Relaxed structures: RhPd

Films of RhPd with (10-11) faces were cut to different thicknesses. Each has the bulk's composition, and bare surfaces. Indices refer to the conventional cell of the ordered crystal (R-3m). On the cubic axes of the simpler crystal in which Rh and Pd aren't told apart, (10-11) is of the type {533}. The in-plane lattice was held at the bulk's, and all atoms relaxed.

RhPd (R-3m), relaxed in PBEsol (VASP):
{"group": "R-3m", "cell": {"a": 2.709, "c": 26.452}, "sites": [["Pd", "6c", 0, 0, 0.1237], ["Rh", "6c", 0, 0, 0.3731]]}

The (10-11) surface of RhPd (R-3m), 4.7 Å film, relaxed in PBEsol (VASP):
8
Lattice="8.9548 -0.0001 0 -0.4096 2.6774 0 0 0 17.0949" pbc="T T F"
Pd 3.118 0.477 6.655
Rh 0.754 1.485 7.189
Rh 7.395 2.501 7.703
Pd 5.316 0.813 8.046
Pd 2.82 1.801 9.049
Rh 0.741 0.113 9.392
Rh 7.382 1.129 9.906
Pd 5.018 2.138 10.44

The (10-11) surface of RhPd (R-3m), 7.0 Å film, relaxed in PBEsol (VASP):
12
Lattice="8.9548 -0.0001 0 -0.4096 2.6774 0 0 0 19.4314" pbc="T T F"
Pd 3.105 0.475 6.569
Rh 0.735 1.482 7.259
Rh 7.378 2.499 7.74
Pd 5.317 0.813 8.081
Pd 2.845 1.805 8.912
Rh 0.814 0.125 9.487
Rh 7.322 1.12 9.944
Pd 4.881 2.117 10.519
Pd 2.818 0.431 11.351
Rh 0.348 1.423 11.692
Rh 6.991 2.44 12.172
Pd 5.03 0.77 12.862

The (10-11) surface of RhPd (R-3m), 9.3 Å film, relaxed in PBEsol (VASP):
16
Lattice="8.9548 -0.0001 0 -0.4096 2.6774 0 0 0 21.7679" pbc="T T F"
Pd 3.115 0.477 6.547
Rh 0.753 1.485 7.237
Rh 7.403 2.503 7.751
Pd 5.341 0.817 8.068
Pd 2.863 1.808 8.881
Rh 0.788 0.121 9.495
Rh 7.354 1.125 10.01
Pd 4.918 2.122 10.521
Pd 2.808 0.43 11.246
Rh 0.372 1.427 11.758
Rh 6.938 2.431 12.272
Pd 4.863 0.744 12.887
Pd 2.385 1.735 13.7
Rh 0.322 0.049 14.017
Rh 6.973 1.067 14.531
Pd 4.611 2.075 15.221
